Magnetic moments of MgFeGeO4 (Pnma)

The starting structure is that of MnZnGeO4 (Pnma), with Mn replaced by Fe, and Zn replaced by Mg.

Method
VASP relaxed the atoms and the lattice in PBE+U, with PBE PAW potentials (O, Mg, Fe_pv, Ge_d), a 520 eV cutoff, Gaussian smearing of 0.05 eV, U = 5.3 eV on Fe d and 2×4×5 k-points along the computed cell's own vectors. r2SCAN was run once at that geometry, with no U, from the same starting spins. The spins are collinear and spin–orbit coupling is left out, so no moment has an orbital part. An atom's moment is the part within a sphere round it, so the atoms' moments needn't add up to the cell's. In a test, such moments on V to Ni lay typically 0.2 to 0.4 μB from measured ordered moments. In a test, a search of spin orders like the one below ended with antiparallel spins for three in four known antiferromagnets, and with parallel ones for seven in eight ferromagnets.

Computing times, on virtual CPUs of a shared Intel Xeon server
Method | k-points | Work | Runs | Total CPU time
PBE+U (VASP) | 2×4×5 | 1 cell of 28 atoms, relaxed | 7 | 7.9 h
r2SCAN (VASP) | 2×4×5 | 1 cell of 28 atoms, fixed geometry | 1 | 66 min
A total includes any relaxation, mostly from another method's geometry, and further runs for band edges, spin states, other properties or references, whose cells and meshes can differ.

The PBE+U formation energy is against the pure elements, each relaxed by the same method but with no U on Fe. It includes the fitted corrections of Wang et al. (2021) that the Materials Project uses: −0.687 eV for each O and −2.256 eV for each Fe. In a test on known compounds, such values lay typically 0.05 eV per atom from measured enthalpies, and over 0.18 in one case of ten. It doesn't show whether the crystal is stable against other compounds.

Structure
The crystal is orthorhombic (Pnma). Its 28-atom cell in extended XYZ format, in Å:
28
Lattice="10.612 0 0 0 6.1937 0 0 0 4.9759" pbc="T T T"
O 1.725 3.236 3.64
O 7.031 6.054 3.823
O 8.886 0.14 1.335
O 3.581 2.957 1.152
O 8.886 2.957 1.335
O 3.581 0.14 1.152
O 1.725 6.054 3.64
O 7.031 3.236 3.823
O 0.928 4.645 1.062
O 6.234 4.645 1.426
O 9.684 1.548 3.914
O 4.378 1.548 3.55
O 4.7 4.645 3.796
O 10.006 4.645 3.668
O 5.912 1.548 1.18
O 0.606 1.548 1.308
Mg 0 3.097 0
Mg 5.306 0 2.488
Mg 0 0 0
Mg 5.306 3.097 2.488
Fe 2.939 4.645 0.051
Fe 8.245 4.645 2.437
Fe 7.673 1.548 4.925
Fe 2.367 1.548 2.539
Ge 0.99 4.645 2.815
Ge 6.296 4.645 4.649
Ge 9.622 1.548 2.161
Ge 4.316 1.548 0.327

Spin moments in μB, in the same order of atoms:
PBE+U: −0.01 0.01 −0.01 0.01 −0.01 0.01 −0.01 0.01 0.02 −0.02 0.02 −0.02 0.02 −0.02 0.02 −0.02 0.00 0.00 0.00 0.00 3.75 −3.75 3.75 −3.75 0.00 0.00 0.00 0.00
r2SCAN: −0.02 0.02 −0.02 0.02 −0.02 0.02 −0.02 0.02 0.03 −0.03 0.03 −0.03 0.03 −0.03 0.03 −0.03 0.00 0.00 0.00 0.00 3.65 −3.65 3.65 −3.65 0.00 0.00 0.00 0.00

Results
Net spin moment of the 28-atom cell: PBE+U gives 0.00 μB, r2SCAN gives 0.00 μB
Formation energy: PBE+U gives −2.279 eV/atom
Volume: PBE+U gives 11.68 Å³ per atom

In PBE+U the state given has antiparallel spins that cancel, and a gap at the computed k-points. Its spins started with sizes of 5 μB on Fe. The crystal was first relaxed from a start with parallel spins, and two other patterns of signs were then tried at that geometry. The lower lay 9 meV per atom of Fe below the first state, so it was relaxed in its turn and is the one given. The first had parallel spins, with a net moment of 16.00 μB for this cell. So small a difference leaves the true order open. The relaxation kept the symmetry of the atoms and their starting spins. Any distortions of under 0.02 Å were then averaged out.